Ca3Al3Sn2VO14 (P321)

Ca3Al3Sn2VO14 was derived from Ca3Al3Si2NbO14 (P321) by replacing Si by Sn, then replacing Nb by V.

Method
Structure relaxed by HSE06 in the program VASP. Relaxed separately: r2SCAN (VASP) and the machine-learned potential MACE-MPA-0.

Computing times, on virtual CPUs of a shared Intel Xeon server
Method | k-points | One run
HSE06 (VASP) | 2×2×3 | 11 min on 16 CPUs
r2SCAN (VASP) | 3×3×4 | 7 min on 2 CPUs
mBJ (VASP) | 3×3×4 | 35 min on 2 CPUs
mTASK (VASP) | 3×3×4 | 23 min on 2 CPUs
r2SCAN0 (VASP) | 2×2×2 | 6 min on 12 CPUs
HSE06+BSE (VASP) | 3×3×5 | 17 min on 16 CPUs
MACE-MPA-0 | n/a | under 1 s on 1 CPU
One run is the wall time to compute the 23-atom cell from scratch, at fixed geometry with those k-points, plus any analysis of its bands, orbitals and charges, which differs between methods. Semilocal runs correct the energies, forces and stresses of HSE06 (VASP) for a coarse k-mesh, and a single run's time leaves them out. The time of a method with +BSE in its name includes its semilocal bands and screening, but not the run whose gap it borrows.

A machine-learned potential finds that this structure, once disturbed, distorts and gains at least 12 meV per atom. The HSE06 k-mesh is coarse, which can put its gap about 0.05 eV off.

Structure
The crystal is trigonal (P321). Its primitive cell in extended XYZ format, in Å:
23
Lattice="8.1731 0 0 -4.0866 7.0781 0 0 0 4.9484" pbc="T T T"
O 0 4.719 4.227
O 4.087 2.359 0.721
O -0.283 1.451 3.774
O 2.972 6.108 3.774
O -2.689 6.598 3.774
O 1.398 0.48 1.175
O 3.804 5.627 1.175
O 7.058 0.97 1.175
O -1.75 4.898 1.507
O 0.719 3.113 1.507
O 1.031 6.144 1.507
O 5.117 0.934 3.442
O 2.337 2.18 3.442
O 4.806 3.965 3.442
Al 6.293 0 2.474
Al -3.147 5.45 2.474
Al 0.94 1.628 2.474
Sn 0 4.719 2.321
Sn 4.087 2.359 2.627
Ca 3.408 0 0
Ca -1.704 2.951 0
Ca 2.383 4.127 0
V 0 0 0

Properties
Property | HSE06 | r2SCAN | MACE-MPA-0
Band gap (eV) | 3.30 | 2.07 | n/a
Formation energy (eV/atom) | −2.572 | −2.741 | n/a
Volume per atom (Å³) | 12.45 | 12.46 | 12.91

In HSE06 the gap is direct; the valence edge is mainly O p; the conduction edge is mainly V d. r2SCAN0 typically makes a semiconductor's gap 0.7 eV too wide. The hybrid r2SCAN0 in the program VASP disagrees on the band gap, giving 4.37 eV. Excitons were added by the Bethe-Salpeter equation (HSE06+BSE, in VASP), on r2SCAN bands moved rigidly to the gap of HSE06. In tests, such excitons' binding energies lay 10 to 90% above those of published calculations. The ions are held still. In a polar crystal their screening weakens the real binding, at times severalfold if it is well under 1 eV. HSE06's gap is often 1 to 3 eV too narrow in a wide-gap crystal, and about 1 eV in a thin film, which puts the excitons too low by as much, and an index up to 15% too high. In HSE06+BSE, the lowest direct exciton's binding energy is 1.37 eV and the lowest bright exciton's energy is 1.94 eV. The binding energy counts from the smallest direct gap, and that exciton is bright.

Stability
At 0 K, MACE-MPA-0 finds it unstable against strain.